Computed properties of In2Al5P4As3 (R3m)

The starting structure is that of AlP (F-43m), with 3/7 of the P replaced by As and 2/7 of the Al replaced by In in one ordered arrangement.

We optimised the atoms and lattice with plane-wave r2SCAN in our DFT code, keeping the symmetry. For comparison we relaxed it with the hybrid HSE06 (our DFT code) and PBEsol (our DFT code).

Computing times, on virtual CPUs of a shared AMD EPYC server
Method | k-points | One run
r2SCAN (our DFT code) | 7×7×7 | 3.6 min on 1 CPU
r2SCAN (VASP) | 7×7×7 | not given
PBEsol (our DFT code) | 7×7×7 | 2.5 min on 1 CPU
r2SCAN+SOC (our DFT code) | 7×7×7 | 1.8 min on 4 CPUs
DD-PBE0 (our DFT code) | 4×4×4 | 54 s on 4 CPUs
HSE06 (our DFT code) | 7×7×7 | 74 s on 16 CPUs
One run is the wall time to compute the 14-atom cell from scratch, at fixed geometry with those k-points, plus any analysis of its bands, orbitals and charges, which differs between methods. One run of DD-PBE0 (our DFT code) leaves out the run for its permittivity.

The formation energy's elemental references include orthorhombic P.

The crystal is trigonal (R3m). Its primitive cell in extended XYZ format, in Å:
14
Lattice="2.0055 3.4736 0 -2.0055 3.4736 0 0 -2.3157 23.0649" pbc="T T T"
Al 0 0 0.081
Al 0 2.316 16.359
Al 0 4.631 13.082
Al 0 0 9.973
Al 0 4.631 3.186
P 0 0 22.423
P 0 0 12.35
P 0 2.316 9.25
P 0 0 2.459
As 0 2.316 18.795
As 0 4.631 15.541
As 0 4.631 5.624
In 0 0 19.869
In 0 2.316 6.697

Property | Method and value
Band gap (eV) | r2SCAN gives 1.09, HSE06 gives 1.38, PBEsol gives 0.67
Formation energy (eV/atom) | r2SCAN gives −0.570, HSE06 gives −0.552, PBEsol gives −0.394
Volume per atom (Å³) | r2SCAN gives 22.95, HSE06 gives 22.94, PBEsol gives 22.80
Harmonic-mean electron mass (m_e) | r2SCAN gives 0.346, HSE06 gives 0.334, PBEsol gives 0.340

In r2SCAN the gap is indirect; the valence edge is mainly As p. GAM in the program VASP disagrees on the formation energy, giving 0.074 eV/atom.

At 0 K, the machine-learned potential MACE-MPA-0 finds no imaginary vibration in a supercell of 56 atoms.